Relaxed structures: Ga3AlP2As2

One point defect at a time was put into Ga3AlP2As2: As-on-P antisite; Ga vacancy (site 1 of 2); As vacancy. The perfect cell has 32 atoms. Its lattice was held, and the atoms relaxed.

A neutral As-on-P antisite in Ga3AlP2As2 (Fmm2), 32-atom cell, relaxed in r2SCAN:
32
Lattice="0 -7.8646 0 -7.866 -3.9323 5.5644 -7.866 -3.9323 -5.5644" pbc="T T T"
As -9.824 -11.788 -4.159
As -9.828 -7.873 -4.158
Ga -5.946 -9.831 -2.778
Ga -9.83 -9.831 -2.716
Ga -9.834 -5.897 -2.734
Ga -5.903 -5.899 -2.736
P -11.799 -9.826 -1.385
P -7.866 -9.834 -1.39
As -3.933 -9.83 -1.392
P -11.799 -5.902 -1.389
P -7.865 -5.893 -1.391
P -3.933 -5.902 -1.393
Al -11.799 -11.797 -0.053
Al -7.856 -7.866 -0.058
Ga -11.799 -7.864 -0.044
Ga -3.933 -7.822 -0.008
Al -3.933 -3.977 -0.015
Ga -7.857 -3.929 -0.048
As -13.771 -11.788 1.376
As -9.827 -11.788 1.376
As -13.777 -7.875 1.375
As -9.822 -7.875 1.375
As -5.908 -7.855 1.405
As -5.904 -3.94 1.406
Ga -9.829 -9.831 2.828
Ga -5.899 -9.83 2.831
Ga -9.786 -5.899 2.786
Ga -5.902 -5.898 2.848
P -7.867 -9.826 4.174
P -7.866 -5.902 4.175
Al -7.876 -11.798 5.507
Ga -7.875 -7.862 5.516

A neutral As-on-P antisite in Ga3AlP2As2 (Fmm2), 32-atom cell, relaxed in PBEsol:
32
Lattice="0 -7.849 0 -7.8495 -3.9245 5.5607 -7.8495 -3.9245 -5.5607" pbc="T T T"
As -9.804 -11.763 -4.154
As -9.805 -7.858 -4.153
Ga -5.935 -9.812 -2.777
Ga -9.809 -9.811 -2.711
Ga -9.813 -5.885 -2.73
Ga -5.891 -5.887 -2.732
P -11.774 -9.804 -1.385
P -7.848 -9.818 -1.39
As -3.925 -9.808 -1.393
P -11.774 -5.894 -1.39
P -7.849 -5.879 -1.391
P -3.925 -5.894 -1.394
Al -11.774 -11.774 -0.057
Al -7.839 -7.85 -0.061
Ga -11.774 -7.848 -0.045
Ga -3.925 -7.805 -0.008
Al -3.925 -3.972 -0.015
Ga -7.84 -3.921 -0.049
As -13.744 -11.764 1.375
As -9.805 -11.764 1.375
As -13.747 -7.861 1.374
As -9.802 -7.861 1.374
As -5.895 -7.839 1.406
As -5.894 -3.933 1.408
Ga -9.808 -9.812 2.828
Ga -5.886 -9.81 2.831
Ga -9.764 -5.888 2.784
Ga -5.89 -5.886 2.85
P -7.85 -9.803 4.17
P -7.851 -5.893 4.171
Al -7.86 -11.775 5.499
Ga -7.859 -7.846 5.511

A neutral Ga vacancy (site 1 of 2) in Ga3AlP2As2 (Fmm2), 32-atom cell, relaxed in r2SCAN:
{"group": "Imm2", "cell": {"a": 7.865, "b": 15.732, "c": 11.129}, "sites": [["Al", "2a", 0, 0, 0.5017], ["Al", "2b", 0, 0.5, 0.5026], ["Al", "4d", 0, 0.2562, 0.0071], ["As", "4d", 0, 0.1249, 0.3719], ["As", "4d", 0, 0.1282, 0.8767], ["As", "4d", 0, 0.375, 0.3727], ["As", "4d", 0, 0.3891, 0.8832], ["Ga", "2a", 0, 0, 0.0045], ["Ga", "4d", 0, 0.2495, 0.5019], ["Ga", "8e", 0.2443, 0.3759, 0.7479], ["Ga", "8e", 0.248, 0.123, 0.7431], ["P", "4c", 0.2449, 0, 0.6229], ["P", "4c", 0.2498, 0.5, 0.6241], ["P", "8e", 0.2468, 0.2496, 0.6256]]}

A neutral Ga vacancy (site 1 of 2) in Ga3AlP2As2 (Fmm2), 32-atom cell, relaxed in PBEsol:
{"group": "Imm2", "cell": {"a": 7.849, "b": 15.699, "c": 11.121}, "sites": [["Al", "2a", 0, 0, 0.5079], ["Al", "2b", 0, 0.5, 0.5029], ["Al", "4d", 0, 0.257, 0.0062], ["As", "4d", 0, 0.1241, 0.3736], ["As", "4d", 0, 0.128, 0.8747], ["As", "4d", 0, 0.3748, 0.3725], ["As", "4d", 0, 0.3951, 0.8876], ["Ga", "2a", 0, 0, 0.004], ["Ga", "4d", 0, 0.2495, 0.5022], ["Ga", "8e", 0.2431, 0.3762, 0.7491], ["Ga", "8e", 0.2491, 0.1215, 0.7409], ["P", "4c", 0.2407, 0.5, 0.1166], ["P", "4c", 0.2496, 0, 0.1245], ["P", "8e", 0.2469, 0.2498, 0.6263]]}

A neutral As vacancy in Ga3AlP2As2 (Fmm2), 32-atom cell, spin-polarized, relaxed in r2SCAN:
31
Lattice="0 -7.8646 0 -7.866 -3.9323 5.5644 -7.866 -3.9323 -5.5644" pbc="T T T"
As -5.904 -7.865 -4.175
As -6.125 -3.932 -4.203
Ga -5.896 -9.841 -2.741
Ga -9.831 -9.723 -2.655
Ga -9.831 -6.006 -2.655
Ga -5.896 -5.888 -2.741
P -11.824 -13.767 -1.383
P -11.824 -9.827 -1.383
P -7.846 -9.834 -1.371
P -3.913 -9.818 -1.395
P -7.846 -5.895 -1.371
P -3.913 -5.911 -1.395
Al -3.958 -3.932 -0.096
Al -11.794 -11.797 -0.038
Ga -7.876 -11.797 -0.017
Ga -11.899 -7.865 -0.023
Al -7.762 -7.865 -0.023
Ga -3.394 -7.865 -0.009
Al -0.428 -7.865 -0.035
As -9.83 -7.865 1.325
As -5.669 -7.865 1.345
As -1.975 -3.932 1.348
As -9.841 -11.797 1.407
As -5.895 -3.932 1.394
Ga -9.847 -9.785 2.803
Ga -5.913 -9.812 2.813
Ga -9.847 -5.944 2.803
Ga -5.913 -5.917 2.813
P -7.904 -9.835 4.171
P -7.904 -5.894 4.171
Ga -7.853 -7.865 5.489

A neutral As vacancy in Ga3AlP2As2 (Fmm2), 32-atom cell, spin-polarized, relaxed in PBEsol:
31
Lattice="0 -7.849 0 -7.8495 -3.9245 5.5607 -7.8495 -3.9245 -5.5607" pbc="T T T"
As -5.892 -7.849 -4.167
As -6.119 -3.925 -4.214
Ga -5.877 -9.828 -2.74
Ga -9.806 -9.743 -2.667
Ga -9.806 -5.955 -2.667
Ga -5.877 -5.87 -2.74
P -11.798 -13.735 -1.392
P -11.798 -9.812 -1.392
P -7.827 -9.824 -1.376
P -3.903 -9.798 -1.39
P -7.827 -5.874 -1.376
P -3.903 -5.9 -1.39
Al -3.948 -3.925 -0.093
Al -11.769 -11.774 -0.038
Ga -7.858 -11.774 -0.015
Ga -11.872 -7.849 -0.036
Al -7.747 -7.849 -0.034
Ga -3.378 -7.849 -0.009
Al -0.466 -7.849 -0.008
As -9.81 -7.849 1.321
As -5.645 -7.849 1.334
As -9.819 -11.774 1.415
As -5.884 -3.925 1.4
As -1.969 -3.925 1.354
Ga -9.823 -9.763 2.807
Ga -5.908 -9.789 2.815
Ga -9.823 -5.935 2.807
Ga -5.908 -5.909 2.815
P -7.889 -9.819 4.179
P -7.889 -5.879 4.179
Ga -7.838 -7.849 5.487
